Relaxed structures: Cd3ZnTe4

Films of Cd3ZnTe4 with (010) faces were cut to different thicknesses. Each has the bulk's composition, and bare surfaces. Indices refer to the conventional cell of the ordered crystal (Cm). On the hexagonal axes of the simpler crystal in which Zn and Cd aren't told apart, (010) is of the type {11-20}. The in-plane lattice was held at the bulk's, and all atoms relaxed.

The (010) surface of Cd3ZnTe4 (Cm), 4.5 Å film, relaxed in PBEsol (GPAW):
16
Lattice="14.7735 0.001 0 -0.0178 7.7793 0 0 0 15.2544" pbc="T T F"
Te 1.058 6.538 5.988
Te 12.032 1.145 6.304
Te 4.764 1.33 6.36
Te 8.522 6.562 6.422
Cd 14.646 0.947 7.145
Cd 3.512 6.791 7.193
Zn 10.924 6.818 7.317
Cd 7.258 0.991 7.464
Cd 14.636 4.881 7.79
Zn 3.546 2.928 7.938
Cd 10.908 2.901 8.062
Cd 7.25 4.836 8.109
Te 1.144 2.672 8.833
Te 12.142 5.221 8.895
Te 4.637 5.034 8.95
Te 8.454 2.649 9.266

The (010) surface of Cd3ZnTe4 (Cm), 6.8 Å film, relaxed in PBEsol (GPAW):
24
Lattice="14.7735 0.001 0 -0.0178 7.7793 0 0 0 17.5089" pbc="T T F"
Te 12.006 1.369 6.33
Te 0.924 6.232 6.251
Te 8.485 6.399 6.322
Te 4.581 1.499 6.431
Cd 14.607 0.839 6.99
Cd 7.195 0.922 6.981
Cd 3.474 6.835 7.011
Zn 10.874 6.965 7.074
Zn 3.848 2.467 8.754
Cd 11.249 2.535 8.754
Te 1.13 2.575 8.754
Te 8.424 2.669 8.754
Te 4.718 5.05 8.754
Cd 0.13 5.274 8.754
Te 12.025 5.31 8.754
Cd 7.56 5.365 8.754
Zn 10.874 6.965 10.435
Cd 14.607 0.839 10.519
Cd 7.195 0.922 10.527
Cd 3.474 6.835 10.498
Te 4.581 1.499 11.078
Te 12.006 1.369 11.179
Te 8.485 6.399 11.187
Te 0.924 6.232 11.258

The (010) surface of Cd3ZnTe4 (Cm), 9.0 Å film, relaxed in PBEsol (GPAW):
32
Lattice="14.7735 0.001 0 -0.0178 7.7793 0 0 0 19.7633" pbc="T T F"
Te 0.912 6.323 6.117
Te 11.982 1.301 6.329
Te 8.468 6.419 6.313
Te 4.585 1.473 6.467
Cd 14.581 0.848 7.069
Cd 3.405 6.853 7.091
Cd 7.159 0.875 7.156
Zn 10.832 6.938 7.164
Cd 0.048 5.244 8.519
Cd 7.512 5.27 8.649
Zn 3.794 2.553 8.698
Cd 11.2 2.553 8.674
Te 1.104 2.62 8.758
Te 4.688 5.076 8.777
Te 11.993 5.282 8.813
Te 8.396 2.615 8.905
Te 1 6.504 10.859
Te 12.084 1.187 10.987
Te 4.616 1.392 10.951
Te 8.481 6.511 11.006
Cd 0.134 1.38 11.114
Cd 3.805 6.442 11.089
Zn 11.172 6.443 11.066
Cd 7.443 1.355 11.244
Zn 3.454 3.048 12.6
Cd 14.537 4.765 12.608
Cd 10.801 2.964 12.673
Cd 7.185 4.737 12.695
Te 11.963 5.363 13.297
Te 4.586 5.19 13.435
Te 1.09 2.528 13.45
Te 8.308 2.434 13.647

The (010) surface of Cd3ZnTe4 (Cm), 11.3 Å film, relaxed in PBEsol (GPAW):
40
Lattice="14.7735 0.001 0 -0.0178 7.7793 0 0 0 22.0178" pbc="T T F"
Te 0.862 6.273 6.205
Te 11.967 1.329 6.341
Te 8.468 6.397 6.304
Te 4.534 1.457 6.501
Cd 14.556 0.839 7.066
Cd 7.131 0.855 7.062
Cd 3.37 6.83 7.103
Zn 10.821 6.961 7.161
Cd 0.024 5.245 8.648
Te 1.096 2.619 8.733
Te 8.387 2.641 8.744
Cd 11.19 2.574 8.701
Cd 7.499 5.293 8.665
Zn 3.776 2.526 8.757
Te 4.682 5.044 8.753
Te 11.97 5.304 8.827
Te 12.083 1.239 11.009
Cd 0.127 1.311 11.009
Te 4.596 1.382 11.009
Cd 7.415 1.355 11.009
Te 0.988 6.434 11.009
Cd 3.799 6.448 11.009
Te 8.462 6.527 11.009
Zn 11.126 6.537 11.009
Te 11.97 5.304 13.191
Zn 3.776 2.526 13.261
Te 1.096 2.619 13.285
Te 8.387 2.641 13.274
Cd 11.19 2.574 13.317
Te 4.682 5.044 13.265
Cd 0.024 5.245 13.37
Cd 7.499 5.293 13.353
Cd 3.37 6.83 14.915
Zn 10.821 6.961 14.857
Cd 14.556 0.839 14.952
Cd 7.131 0.855 14.956
Te 4.534 1.457 15.516
Te 11.967 1.329 15.676
Te 8.468 6.397 15.714
Te 0.862 6.273 15.813
